Computed properties of WMoIr2Ru4 (Amm2)

This crystal was derived from TaMoIr2Co4 (Amm2; itself made from TaMoCo6 by substitution) by replacing Ta by W, then replacing Co by Ru.

How was it computed?
Structure relaxed by PBEsol in our DFT code. Also run on that structure: the hybrid HSE06 (our DFT code). Relaxed separately: the machine-learned potential PET-OMat-S.

Computing times, on virtual CPUs of a shared AMD EPYC server
Method | k-points | One run
PBEsol (our DFT code) | 9×8×8 | 78 s on 1 CPU
MGGAC (VASP) | 9×8×8 | not given
r2SCAN (our DFT code) | 9×8×8 | 50 s on 1 CPU
HSE06 (our DFT code) | 7×7×7 | 73 s on 6 CPUs
HSEsol (our DFT code) | 7×7×7 | 74 s on 6 CPUs
PET-OMat-S | n/a | under 1 s on 1 CPU
One run is the wall time to compute the 8-atom cell from scratch, at fixed geometry with those k-points, plus any analysis of its bands, orbitals and charges, which differs between methods.

HSE06 tends to make a metal's bands too wide and its moments too large, so a GGA is often nearer to measurement. The density of states is a broadened average over interpolated bands, and can be 20% or more from the value at the Fermi level itself.

Where are the atoms?
data_WMoIr2Ru4
_symmetry_space_group_name_H-M 'Amm2'
_symmetry_Int_Tables_number 38
_cell_length_a 4.339
_cell_length_b 5.44
_cell_length_c 9.45
_cell_angle_alpha 90
_cell_angle_beta 90
_cell_angle_gamma 90
loop_
_atom_site_label
_atom_site_fract_x
_atom_site_fract_y
_atom_site_fract_z
Ru1 0 0.2478 0.0837
Ru2 0 0 0.8347
Ru3 0.5 0 0.1664
Mo1 0 0 0.3313
W1 0.5 0 0.6671
Ir1 0.5 0.2509 0.4165

What is known of its stability?
At 0 K, r2SCAN in our DFT code finds no imaginary vibration at the zone centre.

What does the calculation predict?
Property | Method and value
Formation energy (eV/atom) | PBEsol gives −0.219, PET-OMat-S gives −0.220
Volume per atom (Å³) | PBEsol gives 13.94, PET-OMat-S gives 14.38
Bulk modulus (GPa) | PET-OMat-S gives 294
Density of states at E_F (states/eV per atom) | PBEsol gives 0.68, HSE06 gives 0.35
Shear modulus (GPa) | PET-OMat-S gives 164
Debye temperature from elasticity (K) | PET-OMat-S gives 444

It has no band gap in PBEsol, and the states at the Fermi level are mainly Ru d. It has none in HSE06 or HSEsol either. r2SCAN in our DFT code disagrees on the shear modulus, giving 206 GPa.